Cubic MgPd2Ag from first principles

This crystal was built from MgPd2Cu (Fm-3m) by replacing Cu by Ag.

Method
Our DFT code relaxed the cell in r2SCAN, with our DFT code's soft PAW datasets, plane waves to 500 eV, Gaussian smearing of 0.1 eV. A copy was also relaxed with PBEsol (our DFT code).

Computing times, on virtual CPUs of a shared AMD EPYC server
Method | k-points | One run
r2SCAN (our DFT code) | 11×11×11 | 22 s on 1 CPU
PBEsol (our DFT code) | 11×11×11 | 12 s on 1 CPU
MVS (VASP) | 11×11×11 | not given
r2SCAN+D3(BJ)-ATM (our DFT code) | 11×11×11 | 10 s on 1 CPU
HSE06 (our DFT code) | 9×9×9 | 32 s on 6 CPUs
HSE03 (our DFT code) | 9×9×9 | 22 s on 6 CPUs
One run is the wall time to compute the 4-atom cell from scratch, at fixed geometry with those k-points, plus any analysis of its bands, orbitals and charges, which differs between methods.

The plasma energy is the unscreened one, from the bands' slopes on the Fermi surface, which was sampled on a fine grid of its own, and not on the k-mesh. It is not the plasmon's energy, which is shifted by transitions between bands. Among metals that have been measured, Drude fits to optical data mostly come within 10% of such values for simple and noble metals. They are up to about 40% lower for transition metals and their compounds, and lower still for strongly correlated ones. The resistivity is only the part that phonons cause in a perfect, ordered crystal, by the Boltzmann equation with harmonic phonons and no thermal expansion. ABINIT's is scaled to our DFT code's PBEsol plasma energy. In tests, half of 74 compounds measured 1.1 to 2 times r2SCAN's value, or 1.2 to 2.1 times PBEsol's, in part from their defects. A quarter measured more, carbides often several times as much, and a few about a third less than was computed.

Structure
The crystal is cubic (Fm-3m). Its primitive cell in POSCAR format:
MgPd2Ag
1.0
0 3.164 3.164
3.164 0 3.164
3.164 3.164 0
Mg Ag Pd
1 1 2
Direct
0 0 0
0.5 0.5 0.5
0.25 0.25 0.25
0.75 0.75 0.75

Properties
Property | r2SCAN | PBEsol
Formation energy (eV/atom) | −0.438 | −0.424
Volume per atom (Å³) | 15.84 | 15.52
Resistivity from phonons at 300 K (mean over directions), in μΩ cm | 3.49 | 3.83
Drude plasma energy (mean over directions), in eV | 5.91 | 5.70

It has no band gap in r2SCAN. It has none in HSE06 or HSE03 either. The force field EAM disagrees on the volume per atom, giving 16.99 Å³.

Stability
At 0 K, r2SCAN finds no imaginary vibration in a supercell of 256 atoms.